Ca4Sn3O10 (I4/mmm)

This crystal was built from Ba4Zr3O10 (I4/mmm) by replacing Ba by Ca, then replacing Zr by Sn.

How was it computed?
We optimised the atoms and lattice with plane-wave HSE06 in VASP, keeping the symmetry. For comparison we relaxed it with r2SCAN (VASP).

Computing times, on virtual CPUs of a shared Intel Xeon server
Method | k-points | One run
HSE06 (VASP) | 3×3×3 | 20 min on 16 CPUs
r2SCAN (VASP) | 5×5×5 | 3.8 min on 6 CPUs
mBJ (VASP) | 5×5×5 | 8.9 min on 2 CPUs
DD-RSH-CAM (VASP) | 3×3×3 | 9 min on 16 CPUs
One run is the wall time to compute the 17-atom cell from scratch, at fixed geometry with those k-points, plus any analysis of its bands, orbitals and charges, which differs between methods. One run of DD-RSH-CAM (VASP) leaves out the run for its permittivity. Semilocal runs correct the energies, forces and stresses of HSE06 (VASP) for a coarse k-mesh, and a single run's time leaves them out.

A machine-learned potential finds that this structure, once disturbed, distorts and gains at least 75 meV per atom. The HSE06 k-mesh is coarse, which can put its gap about 0.1 eV off.

Where are the atoms?
The crystal is tetragonal (I4/mmm). Its primitive cell in POSCAR format:
Ca4Sn3O10
1.0
0 -4.0185 0
-4.0185 0 0
2.0093 -2.0093 -13.9528
O Sn Ca
10 3 4
Direct
0.5 0 0
0 0.5 0
0.072 0.928 0.8561
0.928 0.072 0.1439
0.2167 0.7833 0.5665
0.7833 0.2167 0.4335
0.6426 0.8574 0.7148
0.3574 0.1426 0.2852
0.1426 0.3574 0.7148
0.8574 0.6426 0.2852
0 0 0
0.1446 0.8554 0.7108
0.8554 0.1446 0.2892
0.2951 0.7049 0.4098
0.7049 0.2951 0.5902
0.4294 0.5706 0.1411
0.5706 0.4294 0.8589

What does the calculation predict?
Property | Method and value
Band gap (eV) | HSE06 gives 3.89, r2SCAN gives 2.91
Formation energy (eV/atom) | HSE06 gives −2.285, r2SCAN gives −2.472
Volume per atom (Å³) | HSE06 gives 13.25, r2SCAN gives 13.31
Harmonic-mean electron mass (m_e) | r2SCAN gives 0.339

In HSE06 the gap is indirect; the conduction edge is mainly Sn s and O s. The hybrid DD-RSH-CAM in the program VASP disagrees on the band gap, giving 5.48 eV. Local-orbital AM05 in the program SIESTA disagrees on the band gap, giving 1.92 eV.

What is known of its stability?
At 0 K, the machine-learned potential SevenNet-0 finds it unstable, with imaginary vibration at the zone centre (down to 124i cm⁻¹).